Crystal record: Sr2FeGaO5 (Fmmm)

The starting structure is that of Sr2MnGaO5 (C2/m), with Mn replaced by Fe.

Method
VASP relaxed the atoms and the lattice in PBE+U, with PBE PAW potentials (O, Fe_pv, Ga_d, Sr_sv), a 520 eV cutoff, Gaussian smearing of 0.05 eV, U = 5.3 eV on Fe d and 5×5×5 k-points along the computed cell's own vectors. r2SCAN was run once at that geometry, with no U, from the same starting spins. The spins are collinear and spin–orbit coupling is left out, so no moment has an orbital part. An atom's moment is the part within a sphere round it, so the atoms' moments needn't add up to the cell's. In a test, such moments on V to Ni lay typically 0.2 to 0.4 μB from measured ordered moments. In a test, a search of spin orders like the one below ended with antiparallel spins for three in four known antiferromagnets, and with parallel ones for seven in eight ferromagnets.

Computing times, on virtual CPUs of a shared server
Method | k-points | Work | Runs | Total CPU time
PBE+U (VASP) | 5×5×5 | 1 cell of 18 atoms, relaxed | 5 | 2.1 h
r2SCAN (VASP) | 5×5×5 | 1 cell of 18 atoms, fixed geometry | 1 | 78 min
A total includes any relaxation, mostly from another method's geometry, and further runs for band edges, spin states, other properties or references, whose cells and meshes can differ.

The PBE+U formation energy is against the pure elements, each relaxed by the same method but with no U on Fe. It includes the fitted corrections of Wang et al. (2021) that the Materials Project uses: −0.687 eV for each O and −2.256 eV for each Fe. In a test on known compounds, such values lay typically 0.05 eV per atom from measured enthalpies, and over 0.18 in one case of ten. It doesn't show whether the crystal is stable against other compounds.

Structure
The crystal is orthorhombic (Fmmm). Its 18-atom cell in JSON:
{"lattice_angstrom": [[3.9671, -7.8218, -0.0158], [3.9671, 7.8218, -0.0158], [-3.9508, 0.0, 4.1018]], "species": ["O", "O", "O", "O", "O", "O", "O", "O", "O", "O", "Fe", "Fe", "Ga", "Ga", "Sr", "Sr", "Sr", "Sr"], "fractional": [[0.7407, 0.2593, 0.0], [0.2593, 0.7407, 0.0], [0.25, 0.75, 0.5], [0.75, 0.25, 0.5], [0.6621, 0.6621, 0.3243], [0.3379, 0.3379, 0.6757], [0.8879, 0.674, 0.0], [0.1121, 0.326, 0.0], [0.326, 0.1121, 0.0], [0.674, 0.8879, 0.0], [0.5, 0.0, 0.0], [0.0, 0.5, 0.0], [0.6787, 0.6787, 0.0], [0.3213, 0.3213, 0.0], [0.9116, 0.6279, 0.5395], [0.0884, 0.3721, 0.4605], [0.3721, 0.0884, 0.4605], [0.6279, 0.9116, 0.5395]]}

Spin moments in μB, in the same order of atoms:
PBE+U: 0.00 0.00 0.00 0.00 0.00 0.00 −0.04 −0.04 0.04 0.04 4.21 −4.21 0.00 0.00 0.00 0.00 0.00 0.00
r2SCAN: 0.00 0.00 0.00 0.00 0.00 0.00 −0.05 −0.05 0.05 0.05 4.00 −4.00 0.00 0.00 0.00 0.00 0.00 0.00

Results
Net spin moment of the 18-atom cell: PBE+U gives 0.00 μB, r2SCAN gives 0.00 μB
Formation energy: PBE+U gives −2.564 eV/atom
Volume: PBE+U gives 14.09 Å³ per atom

In PBE+U the state given has antiparallel spins that cancel, and a gap at the computed k-points. Its spins started with sizes of 5 μB on Fe. The crystal was first relaxed from a start with parallel spins, and one other pattern of signs was then tried at that geometry. That lay 163 meV per atom of Fe below the first state, so it was relaxed in its turn and is the one given. The first had parallel spins, with a net moment of 10.00 μB for this cell. An order that wasn't tried may lie lower. The relaxation kept the symmetry of the atoms and their starting spins. Any distortions of under 0.02 Å were then averaged out. The crystal started in the space group C2/m and ended in Fmmm. That change may belong to this one state at 0 K, and need not be seen in a sample.